Tetragonal LaTi2Ag3 from first principles

This crystal was derived from LaSc2Ag3 (P4/mmm) by replacing Sc by Ti.

Method
The geometry is from r2SCAN (our DFT code, 500 eV cutoff) under symmetry constraints. Values from the hybrid HSE06 (our DFT code) follow a separate relaxation.

Computing times, on virtual CPUs of a shared AMD EPYC server
Method | k-points | One run
r2SCAN (our DFT code) | 12×12×4 | 92 s on 2 CPUs
r2SCAN+SOC (VASP) | 12×12×4 | not given
MS0 (VASP) | 12×12×4 | not given
r2SCAN+D3(BJ) (our DFT code) | 12×12×4 | 85 s on 1 CPU
HSE12s (our DFT code) | 10×10×3 | 59 s on 8 CPUs
HSE06 (our DFT code) | 10×10×3 | 96 s on 8 CPUs
One run is the wall time to compute the 6-atom cell from scratch, at fixed geometry with those k-points, plus any analysis of its bands, orbitals and charges, which differs between methods.

A machine-learned potential finds that this structure, once disturbed, distorts and gains at least 43 meV per atom. r2SCAN tends to overstate a metal's moments. The plasma energy is the unscreened one, from the bands' slopes on the Fermi surface, which was sampled on a fine grid of its own, and not on the k-mesh. It is not the plasmon's energy, which is shifted by transitions between bands. Among metals that have been measured, Drude fits to optical data mostly come within 10% of such values for simple and noble metals. They are up to about 40% lower for transition metals and their compounds, and lower still for strongly correlated ones. The mean over directions is a root mean square, and can be far from the value in any one direction: here the values in the basal plane and along c differ by a factor of up to 1.6. HSE06 tends to make a metal's bands too wide and its moments too large, so a GGA is often nearer to measurement. Bulk LaTi2Ag3 was computed with parallel spins. At its relaxed geometry under PBEsol, one antiparallel start ends within 15 meV per magnetic atom, so the true order is left open. That test may not hold for r2SCAN, which finds much larger moments.

Structure
The crystal is tetragonal (P4/mmm). Its primitive cell in JSON:
{"lattice_angstrom": [[3.387, 0.0, 0.0], [0.0, 3.387, 0.0], [0.0, 0.0, 10.6126]], "species": ["Ti", "Ti", "Ag", "Ag", "Ag", "La"], "fractional": [[0.0, 0.0, 0.3582], [0.0, 0.0, 0.6418], [0.5, 0.5, 0.5], [0.5, 0.5, 0.2166], [0.5, 0.5, 0.7834], [0.0, 0.0, 0.0]]}

Properties
Method | Formation energy (eV/atom) | Spin moment per atom (μB) | Volume per atom (Å³) | Drude plasma energy (mean over directions), in eV
r2SCAN | 0.025 | 0.44 | 20.29 | 4.12
HSE06 | n/a | 0.60 | n/a | n/a

It has no band gap in r2SCAN, and the states at the Fermi level are mainly Ti d and La d. It has none in HSE12s or HSE06 either. LDA in the program VASP disagrees on the spin moment per atom, giving 0.20 μB. MS0 in the program VASP disagrees on the formation energy, giving −0.096 eV/atom.

Stability
At 0 K, PBEsol in our DFT code finds no imaginary vibration at the zone centre, though the machine-learned potential SevenNet-l3i5 finds it unstable, with imaginary vibration in a supercell of 24 atoms (down to 77i cm⁻¹). In r2SCAN it is unstable against its elements.